Relaxed structures: BaSr2Te3

In BaSr2Te3, every Te atom was replaced by O or S. Each began in the structure of BaSr2Te3, and the atoms and the lattice relaxed within its symmetry.

BaSr2Te3 (P-3m1), relaxed in LDA (Quantum ESPRESSO):
{"group": "P-3m1", "cell": {"a": 4.695, "c": 11.513}, "sites": [["Ba", "1a", 0, 0, 0], ["Sr", "2d", "1/3", "2/3", 0.3393], ["Te", "1b", 0, 0, 0.5], ["Te", "2d", "1/3", "2/3", 0.821]]}

BaSr2O3 (P-3m1), relaxed in r2SCAN (VASP):
{"group": "P-3m1", "cell": {"a": 3.735, "c": 9.205}, "sites": [["Ba", "1a", 0, 0, 0], ["O", "1b", 0, 0, 0.5], ["O", "2d", "1/3", "2/3", 0.8194], ["Sr", "2d", "1/3", "2/3", 0.3402]]}

BaSr2S3 (P-3m1), relaxed in LDA (Quantum ESPRESSO):
{"group": "P-3m1", "cell": {"a": 4.259, "c": 10.467}, "sites": [["Ba", "1a", 0, 0, 0], ["S", "1b", 0, 0, 0.5], ["S", "2d", "1/3", "2/3", 0.8196], ["Sr", "2d", "1/3", "2/3", 0.3402]]}
